Y2Ga2AlSb5 (R3m)

This crystal was built from In2Ga2AlN5 (R3m; itself made from InN by substitution) by replacing In by Y, then replacing N by Sb.

The geometry is from HSE06 (our DFT code, 420 eV cutoff) under symmetry constraints. Values from r2SCAN (our DFT code) and the machine-learned potential PET-MAD-S 1.6 follow a separate relaxation.

Computing times, on virtual CPUs of a shared Intel Xeon server
Method | k-points | One run
HSE06 (our DFT code) | 4×4×4 | 6.4 min on 4 CPUs
r2SCAN (our DFT code) | 7×7×7 | 2.6 min on 4 CPUs
OFR2 (VASP) | 7×7×7 | not given
r2SCAN+D3(BJ) (our DFT code) | 7×7×7 | 2.1 min on 2 CPUs
LC-ωPBE (our DFT code) | 4×4×4 | 5.7 min on 8 CPUs
PET-MAD-S 1.6 | n/a | under 1 s on 1 CPU
One run is the wall time to compute the 10-atom cell from scratch, at fixed geometry with those k-points, plus any analysis of its bands, orbitals and charges, which differs between methods. Semilocal runs correct the energies, forces and stresses of HSE06 (our DFT code) and LC-ωPBE (our DFT code) for a coarse k-mesh, and a single run's time leaves them out.

A machine-learned potential finds that this structure, once disturbed, distorts and gains at least 89 meV per atom. Spin-orbit coupling is left out of the properties listed below, though the crystal holds Sb. The HSE06 k-mesh is coarse, which can put its gap about 0.05 eV off.

The crystal is trigonal (R3m). Its primitive cell in POSCAR format:
Y2Ga2AlSb5
1.0
2.2356 3.8721 0
-2.2356 3.8721 0
0 -2.5814 19.512
Sb Al Ga Y
5 1 2 2
Direct
0.9504 0.9504 0.8511
0.5574 0.5574 0.6723
0.1476 0.1476 0.4428
0.7539 0.7539 0.2618
0.3442 0.3442 0.0327
0.9962 0.9962 0.9886
0.6031 0.6031 0.8093
0.7996 0.7996 0.3987
0.2005 0.2005 0.6016
0.397 0.397 0.1911

At 0 K, HSE06 finds a vibration that is very soft or unstable.

Band gap (eV): HSE06 gives 0.90, r2SCAN gives 0.63
Formation energy (eV/atom): HSE06 gives −0.390, r2SCAN gives −0.385, PET-MAD-S 1.6 gives −0.382
Volume per atom (Å³): HSE06 gives 33.78, r2SCAN gives 33.79, PET-MAD-S 1.6 gives 33.88
Harmonic-mean electron mass (m_e): r2SCAN gives 0.078
Harmonic-mean hole mass (m_e): r2SCAN gives 0.23

In HSE06 the gap is direct. LC-ωPBE typically makes a semiconductor's gap 4.5 eV too wide. The hybrid LC-ωPBE in our DFT code disagrees on the band gap, giving 5.14 eV. Rev-vdW-DF2 in the program VASP disagrees on the band gap, giving 0.27 eV.